Relaxed structures: HfWO4

Films of HfWO4 were cut with (001) or (100) faces. Each has the bulk's composition, and bare surfaces. Indices refer to the conventional cell of the ordered crystal (P21). The in-plane lattice was held at the bulk's, and all atoms relaxed.

The (001) surface of HfWO4 (P21), 10.3 Å film, relaxed in PBEsol (VASP):
24
Lattice="5.0269 0 0 0 4.9928 0 0 0 22.7771" pbc="T T F"
O 4.788 0.696 6.706
Hf 3.024 4.884 6.781
O 1.422 3.725 7.519
O 2.108 1.309 7.68
O 3.812 4.051 8.343
W 0.477 0.269 8.502
W 2.376 2.759 9.057
O 4.064 1.616 9.291
O 0.779 3.776 10.014
O 1.433 1.236 10.156
O 3.112 3.375 10.828
Hf 4.791 2.26 11.105
Hf 1.895 4.757 11.673
O 3.574 0.879 11.949
O 0.226 3.732 12.621
O 0.88 1.28 12.763
O 2.622 4.113 13.486
W 4.31 0.262 13.72
W 1.182 2.765 14.275
O 2.874 1.555 14.434
O 4.578 3.806 15.097
O 0.237 1.229 15.258
Hf 3.662 2.387 15.996
O 1.898 3.193 16.071

The (100) surface of HfWO4 (P21), 9.8 Å film, relaxed in PBEsol (VASP):
24
Lattice="4.9928 0 0 0 5.2639 0 0 0 22.3606" pbc="T T F"
O 1.225 0.679 6.661
O 1.101 3.405 6.696
Hf 2.157 2.066 7.703
W 0.467 4.721 7.895
O 3.805 0.77 8.231
O 3.776 3.42 8.315
O 1.243 0.842 9.205
O 1.292 3.347 9.212
W 2.774 4.765 9.669
Hf 4.694 2.142 9.855
O 3.296 1.071 10.767
O 4.126 3.737 10.925
O 1.63 4.641 11.436
O 0.799 2.044 11.593
Hf 2.198 0.972 12.506
W 0.278 3.614 12.692
O 3.788 5.032 13.148
O 3.739 2.272 13.155
O 1.28 4.958 14.045
O 1.308 2.345 14.129
W 2.964 3.657 14.466
Hf 4.653 1.048 14.658
O 3.721 2.436 15.7
O 3.598 4.974 15.664
